Relaxed structures: Cd4HgSeTe4

In Cd4HgSeTe4, one Te atom in 12 was replaced by P or As. All runs used one cell of 30 atoms, in which the atoms and the lattice relaxed.

P substituting for Te in Cd4HgSeTe4 (I-4), 1 in 12, relaxed in r2SCAN:
30
Lattice="-10.194 -0.0251 0.0029 -0.0251 -10.1735 0.027 5.1067 5.0737 9.5675" pbc="T T T"
Se -0.071 -10.161 0.032
Te -2.1 -4.1 0.043
Te -6.121 -2.039 0.057
Hg -4.967 0.306 1.275
Cd -1.002 -1.952 1.537
Cd -9.228 -8.244 1.558
Cd -3.235 -6.257 1.556
Cd -7.063 -4.144 1.71
Te -3.122 -1.017 3.148
Te -1.091 -7.191 3.205
Se -5.085 -5.148 3.189
Te 1.002 -3.039 3.22
Te -7.11 0.964 3.157
Cd -6.107 -7.078 4.714
Cd -4.125 -3.157 4.684
Hg -0.047 -5.134 4.832
Cd 1.982 -0.962 4.886
Cd -1.952 0.887 4.873
Te 2.059 -6.104 6.448
Te -2.084 -4.039 6.447
Te -6.146 -2.156 6.416
Se 0 -0.054 6.418
Te -4.059 2.04 6.387
Cd 0.959 1.94 7.899
Hg -5.106 -0.046 7.979
Cd -0.766 -2.067 8.062
Cd -3.134 4.104 8.085
Cd 2.95 -4.038 8.248
P 1.064 -2.976 9.541
Te -2.992 -1.083 9.575

P substituting for Te in Cd4HgSeTe4 (I-4), 1 in 12, relaxed in PBEsol:
30
Lattice="-10.0915 -0.0192 0.0032 -0.0192 -10.0744 0.021 5.0523 5.0268 9.4724" pbc="T T T"
Se -0.064 -10.059 0.02
Te -2.076 -4.058 0.04
Te -6.054 -2.011 0.053
Hg -4.916 0.288 1.297
Cd -9.134 -8.157 1.539
Cd -3.198 -6.194 1.531
Cd -0.989 -1.931 1.519
Cd -6.99 -4.097 1.684
Se -5.028 -5.093 3.148
Te -3.086 -1.004 3.118
Te -7.038 0.96 3.123
Te -1.077 -7.113 3.165
Te 0.997 -3.007 3.182
Cd -4.087 -3.124 4.639
Cd -6.044 -7.002 4.662
Hg -0.043 -5.077 4.779
Cd 1.96 -0.951 4.834
Cd -1.931 0.889 4.823
Te -6.085 -2.128 6.349
Te -4.019 2.027 6.318
Te 2.043 -6.039 6.377
Te -2.06 -3.99 6.378
Se -0.002 -0.053 6.354
Cd 0.949 1.925 7.819
Hg -5.055 -0.038 7.898
Cd -0.76 -2.045 7.984
Cd -3.102 4.07 8.001
Cd 2.917 -3.997 8.158
P 1.05 -2.953 9.448
Te -2.963 -1.066 9.473

As substituting for Te in Cd4HgSeTe4 (I-4), 1 in 12, relaxed in r2SCAN:
30
Lattice="-10.2166 -0.0108 0.0059 -0.0108 -10.2047 0.023 5.1081 5.086 9.5875" pbc="T T T"
Te -2.096 -4.088 0.036
Se -0.015 0.001 0.009
Te -6.133 -2.062 0.052
Hg -4.996 0.261 1.317
Cd -0.993 -1.952 1.544
Cd -9.237 -8.258 1.566
Cd -3.213 -6.202 1.609
Cd -7.082 -4.154 1.717
Te -1.074 -7.204 3.212
Se -5.105 -5.147 3.21
Te 1.011 -3.048 3.224
Te -3.111 -1.023 3.163
Te -7.138 0.974 3.173
Cd -6.111 -7.101 4.723
Cd -4.135 -3.154 4.701
Hg -0.034 -5.138 4.844
Cd 1.975 -0.969 4.898
Cd -1.969 0.91 4.878
Te 2.071 -6.135 6.446
Te -2.091 -4.063 6.449
Te -6.156 -2.138 6.421
Se -0.01 -0.039 6.415
Te -4.076 2.051 6.399
Cd 0.953 1.944 7.912
Cd -0.834 -2.039 8.038
Hg -5.129 -0.031 8.001
Cd -3.136 4.107 8.103
Cd 3.026 -4.091 8.227
As 1.08 -2.969 9.545
Te -3.022 -1.074 9.599

As substituting for Te in Cd4HgSeTe4 (I-4), 1 in 12, relaxed in PBEsol:
30
Lattice="-10.1146 -0.0053 0.005 -0.0052 -10.1055 0.0178 5.0551 5.0385 9.494" pbc="T T T"
Se -0.019 -10.102 0.021
Te -2.073 -4.046 0.033
Te -6.066 -2.036 0.047
Hg -4.947 0.239 1.339
Cd -9.143 -8.171 1.546
Cd -0.98 -1.931 1.526
Cd -3.178 -6.138 1.586
Cd -7.009 -4.108 1.691
Te -3.075 -1.01 3.134
Te -7.066 0.971 3.139
Te -1.059 -7.126 3.173
Se -5.05 -5.09 3.172
Te 1.006 -3.016 3.187
Cd -6.048 -7.025 4.672
Cd -4.096 -3.12 4.658
Hg -0.029 -5.084 4.79
Cd 1.955 -0.958 4.847
Cd -1.947 0.912 4.828
Te -4.036 2.038 6.332
Te 2.056 -6.071 6.377
Te -2.066 -4.017 6.38
Te -6.096 -2.109 6.355
Se -0.011 -0.037 6.351
Cd 0.945 1.929 7.832
Hg -5.077 -0.023 7.921
Cd -0.827 -2.017 7.958
Cd -3.103 4.072 8.019
Cd 2.996 -4.05 8.14
As 1.066 -2.946 9.455
Te -2.992 -1.057 9.499
